Relaxed structures: RhCu

Hydrostatic pressure was applied to RhCu. The atoms and the lattice relaxed at each pressure.

RhCu (Cmmm), unstable to distortion according to a learned potential, relaxed in r2SCAN (VASP):
{"group": "Cmmm", "cell": {"a": 2.687, "b": 4.468, "c": 4.346}, "sites": [["Cu", "2a", 0, 0, 0], ["Rh", "2c", 0, 0.5, 0.5]]}

RhCu (Cmmm), at 3 GPa, relaxed in r2SCAN (VASP):
{"group": "Cmmm", "cell": {"a": 2.68, "b": 4.443, "c": 4.321}, "sites": [["Cu", "2a", 0, 0, 0], ["Rh", "2c", 0, 0.5, 0.5]]}

RhCu (Cmmm), at 3 GPa, relaxed in PBE (VASP):
{"group": "Cmmm", "cell": {"a": 2.695, "b": 4.483, "c": 4.377}, "sites": [["Cu", "2a", 0, 0, 0], ["Rh", "2c", 0, 0.5, 0.5]]}

RhCu (Cmmm), at 6 GPa, relaxed in r2SCAN (VASP):
{"group": "Cmmm", "cell": {"a": 2.672, "b": 4.421, "c": 4.298}, "sites": [["Cu", "2a", 0, 0, 0], ["Rh", "2c", 0, 0.5, 0.5]]}

RhCu (Cmmm), at 6 GPa, relaxed in PBE (VASP):
{"group": "Cmmm", "cell": {"a": 2.686, "b": 4.459, "c": 4.351}, "sites": [["Cu", "2a", 0, 0, 0], ["Rh", "2c", 0, 0.5, 0.5]]}

RhCu (Cmmm), at 12 GPa, relaxed in r2SCAN (VASP):
{"group": "Cmmm", "cell": {"a": 2.657, "b": 4.381, "c": 4.257}, "sites": [["Cu", "2a", 0, 0, 0], ["Rh", "2c", 0, 0.5, 0.5]]}

RhCu (Cmmm), at 12 GPa, relaxed in PBE (VASP):
{"group": "Cmmm", "cell": {"a": 2.67, "b": 4.415, "c": 4.306}, "sites": [["Cu", "2a", 0, 0, 0], ["Rh", "2c", 0, 0.5, 0.5]]}
